Na2Ti2VO7 (P21/m)

The starting structure is that of Li2Ti3O7 (P21/m), with the Ti on one of its sites replaced by V, and Li replaced by Na.

VASP relaxed the atoms and the lattice in PBE+U, with PBE PAW potentials (O, Na_pv, Ti_pv, V_pv), a 520 eV cutoff, Gaussian smearing of 0.05 eV, U = 3.25 eV on V d and 3×6×3 k-points along the computed cell's own vectors. r2SCAN was run once at that geometry, with no U, from the same starting spins. The spins are collinear and spin–orbit coupling is left out, so no moment has an orbital part. An atom's moment is the part within a sphere round it, so the atoms' moments needn't add up to the cell's. In a test, such moments on V to Ni lay typically 0.2 to 0.4 μB from measured ordered moments. In a test, a search of spin orders like the one below ended with antiparallel spins for three in four known antiferromagnets, and with parallel ones for seven in eight ferromagnets.

Computing times, on virtual CPUs of a shared Intel Xeon server
Method | k-points | Work | Runs | Total CPU time
PBE+U (VASP) | 3×6×3 | 1 cell of 24 atoms, relaxed | 3 | 71 min
r2SCAN (VASP) | 3×6×3 | 1 cell of 24 atoms, fixed geometry | 1 | 58 min
A total includes any relaxation, mostly from another method's geometry, and further runs for band edges, spin states, other properties or references, whose cells and meshes can differ.

The PBE+U formation energy is against the pure elements, each relaxed by the same method but with no U on V. It includes the fitted corrections of Wang et al. (2021) that the Materials Project uses: −0.687 eV for each O and −1.700 eV for each V. In a test on known compounds, such values lay typically 0.05 eV per atom from measured enthalpies, and over 0.18 in one case of ten. It doesn't show whether the crystal is stable against other compounds.

The crystal is monoclinic, P21/m (No. 11), with a = 8.527 Å, b = 3.839 Å, c = 9.258 Å, β = 100.5°. These and the sites are of the conventional cell, and the computed one has 24 atoms.

Element | Site | Position | Spin moment in PBE+U (μB) | Spin moment in r2SCAN (μB)
O | 2e | 0.2220, 3/4, 0.1724 | 0.00 | 0.00
O | 2e | 0.1517, 3/4, 0.4572 | −0.08 | −0.09
O | 2e | 0.5500, 1/4, 0.3535 | 0.00 | 0.00
O | 2e | 0.6737, 1/4, 0.0979 | 0.00 | 0.00
O | 2e | 0.9824, 1/4, 0.2448 | 0.01 | 0.02
O | 2e | 0.1905, 1/4, 0.6774 | −0.01 | −0.01
O | 2e | 0.0861, 1/4, 0.9510 | 0.00 | 0.00
Na | 2e | 0.4004, 1/4, 0.1077 | 0.00 | 0.00
Na | 2e | 0.5929, 1/4, 0.6136 | 0.00 | 0.00
Ti | 2e | 0.8606, 1/4, 0.0254 | 0.02 | 0.02
Ti | 2e | 0.7476, 1/4, 0.3211 | 0.01 | 0.02
V | 2e | 0.0340, 3/4, 0.2854 | 1.04 | 1.01

Net spin moment of the 24-atom cell: PBE+U gives 2.00 μB, r2SCAN gives 1.99 μB
Formation energy: PBE+U gives −2.907 eV/atom
Volume: PBE+U gives 12.41 Å³ per atom

In PBE+U the state given has parallel spins, and a gap at the computed k-points. Its spins started with sizes of 0.6 μB on Ti and 3 μB on V. The crystal was first relaxed from a start with parallel spins, and one other pattern of signs was then tried at that geometry. The first state is the one given. The other had antiparallel spins that cancel, and lay within 1 meV per atom of V of it, above or below. So small a difference leaves the true order open. The relaxation kept the symmetry of the atoms and their starting spins. Any distortions of under 0.02 Å were then averaged out.